Relaxed structures: Pt5Se7Te3

One point defect at a time was put into Pt5Se7Te3: Pt vacancy (site 1 of 5); Pt vacancy (site 2 of 5). The perfect cell has 45 atoms. Its lattice was held, and the atoms relaxed.

Pt5Se7Te3 (P3m1), relaxed in r2SCAN+D3(BJ) (VASP):
{"group": "P3m1", "cell": {"a": 3.841, "c": 25.433}, "sites": [["Pt", "1a", 0, 0, 0.0017], ["Pt", "1a", 0, 0, 0.207], ["Pt", "1a", 0, 0, 0.3985], ["Pt", "1a", 0, 0, 0.5912], ["Pt", "1a", 0, 0, 0.7965], ["Se", "1b", "1/3", "2/3", 0.1583], ["Se", "1b", "1/3", "2/3", 0.3499], ["Se", "1b", "1/3", "2/3", 0.5406], ["Se", "1b", "1/3", "2/3", 0.7459], ["Se", "1b", "1/3", "2/3", 0.9509], ["Se", "1c", "2/3", "1/3", 0.256], ["Se", "1c", "2/3", "1/3", 0.4471], ["Te", "1c", "2/3", "1/3", 0.0576], ["Te", "1c", "2/3", "1/3", 0.6465], ["Te", "1c", "2/3", "1/3", 0.8524]]}

Pt5Se7Te3 (P3m1), relaxed in rev-vdW-DF2 (VASP):
{"group": "P3m1", "cell": {"a": 3.881, "c": 25.002}, "sites": [["Pt", "1a", 0, 0, 0.0018], ["Pt", "1a", 0, 0, 0.207], ["Pt", "1a", 0, 0, 0.3984], ["Pt", "1a", 0, 0, 0.5909], ["Pt", "1a", 0, 0, 0.7964], ["Se", "1b", "1/3", "2/3", 0.1573], ["Se", "1b", "1/3", "2/3", 0.3488], ["Se", "1b", "1/3", "2/3", 0.5393], ["Se", "1b", "1/3", "2/3", 0.7448], ["Se", "1b", "1/3", "2/3", 0.9501], ["Se", "1c", "2/3", "1/3", 0.257], ["Se", "1c", "2/3", "1/3", 0.448], ["Te", "1c", "2/3", "1/3", 0.059], ["Te", "1c", "2/3", "1/3", 0.6475], ["Te", "1c", "2/3", "1/3", 0.8536]]}

A neutral Pt vacancy (site 1 of 5) in Pt5Se7Te3 (P3m1), 45-atom cell, relaxed in r2SCAN+D3(BJ) (VASP):
{"group": "P31m", "cell": {"a": 6.653, "c": 25.433}, "sites": [["Pt", "1a", 0, 0, 0.1988], ["Pt", "1a", 0, 0, 0.4046], ["Pt", "1a", 0, 0, 0.6025], ["Pt", "1a", 0, 0, 0.7986], ["Pt", "2b", "1/3", "2/3", 0.0013], ["Pt", "2b", "1/3", "2/3", 0.1976], ["Pt", "2b", "1/3", "2/3", 0.4045], ["Pt", "2b", "1/3", "2/3", 0.6025], ["Pt", "2b", "1/3", "2/3", 0.7988], ["Se", "3c", 0, 0.3328, 0.7503], ["Se", "3c", 0, 0.3333, 0.5538], ["Se", "3c", 0, 0.6545, 0.0528], ["Se", "3c", 0, 0.663, 0.8484], ["Se", "3c", 0, 0.6662, 0.2482], ["Se", "3c", 0, 0.6665, 0.6513], ["Se", "3c", 0, 0.6667, 0.4553], ["Te", "3c", 0, 0.3291, 0.9456], ["Te", "3c", 0, 0.3333, 0.3491], ["Te", "3c", 0, 0.3336, 0.1412]]}

A neutral Pt vacancy (site 1 of 5) in Pt5Se7Te3 (P3m1), 45-atom cell, relaxed in rev-vdW-DF2 (VASP):
{"group": "P31m", "cell": {"a": 6.722, "c": 25.002}, "sites": [["Pt", "1a", 0, 0, 0.2009], ["Pt", "1a", 0, 0, 0.4065], ["Pt", "1a", 0, 0, 0.602], ["Pt", "1a", 0, 0, 0.7964], ["Pt", "2b", "1/3", "2/3", 0.0002], ["Pt", "2b", "1/3", "2/3", 0.2001], ["Pt", "2b", "1/3", "2/3", 0.4064], ["Pt", "2b", "1/3", "2/3", 0.602], ["Pt", "2b", "1/3", "2/3", 0.7964], ["Se", "3c", 0, 0.3324, 0.747], ["Se", "3c", 0, 0.3333, 0.5524], ["Se", "3c", 0, 0.6578, 0.0521], ["Se", "3c", 0, 0.6625, 0.8471], ["Se", "3c", 0, 0.6663, 0.6519], ["Se", "3c", 0, 0.6665, 0.2514], ["Se", "3c", 0, 0.6666, 0.4581], ["Te", "3c", 0, 0.327, 0.9437], ["Te", "3c", 0, 0.3335, 0.3496], ["Te", "3c", 0, 0.3341, 0.142]]}

A neutral Pt vacancy (site 2 of 5) in Pt5Se7Te3 (P3m1), 45-atom cell, relaxed in r2SCAN+D3(BJ) (VASP):
{"group": "P31m", "cell": {"a": 6.653, "c": 25.433}, "sites": [["Pt", "1a", 0, 0, 0.1988], ["Pt", "1a", 0, 0, 0.4111], ["Pt", "1a", 0, 0, 0.608], ["Pt", "1a", 0, 0, 0.992], ["Pt", "2b", "1/3", "2/3", 0.1987], ["Pt", "2b", "1/3", "2/3", 0.4111], ["Pt", "2b", "1/3", "2/3", 0.6089], ["Pt", "2b", "1/3", "2/3", 0.7959], ["Pt", "2b", "1/3", "2/3", 0.991], ["Se", "3c", 0, 0.3339, 0.5605], ["Se", "3c", 0, 0.357, 0.7452], ["Se", "3c", 0, 0.6609, 0.8451], ["Se", "3c", 0, 0.6645, 0.6581], ["Se", "3c", 0, 0.6662, 0.0416], ["Se", "3c", 0, 0.6664, 0.462], ["Se", "3c", 0, 0.6667, 0.2495], ["Te", "3c", 0, 0.3332, 0.3557], ["Te", "3c", 0, 0.3334, 0.143], ["Te", "3c", 0, 0.3341, 0.9346]]}

A neutral Pt vacancy (site 2 of 5) in Pt5Se7Te3 (P3m1), 45-atom cell, relaxed in rev-vdW-DF2 (VASP):
{"group": "P31m", "cell": {"a": 6.722, "c": 25.002}, "sites": [["Pt", "1a", 0, 0, 0.2012], ["Pt", "1a", 0, 0, 0.4103], ["Pt", "1a", 0, 0, 0.6051], ["Pt", "1a", 0, 0, 0.9946], ["Pt", "2b", "1/3", "2/3", 0.2011], ["Pt", "2b", "1/3", "2/3", 0.4103], ["Pt", "2b", "1/3", "2/3", 0.6059], ["Pt", "2b", "1/3", "2/3", 0.795], ["Pt", "2b", "1/3", "2/3", 0.9938], ["Se", "3c", 0, 0.3338, 0.5567], ["Se", "3c", 0, 0.3565, 0.7432], ["Se", "3c", 0, 0.6638, 0.8447], ["Se", "3c", 0, 0.6643, 0.6563], ["Se", "3c", 0, 0.6661, 0.4622], ["Se", "3c", 0, 0.6664, 0.0453], ["Se", "3c", 0, 0.6666, 0.2527], ["Te", "3c", 0, 0.3332, 0.3538], ["Te", "3c", 0, 0.3335, 0.1439], ["Te", "3c", 0, 0.3344, 0.9358]]}
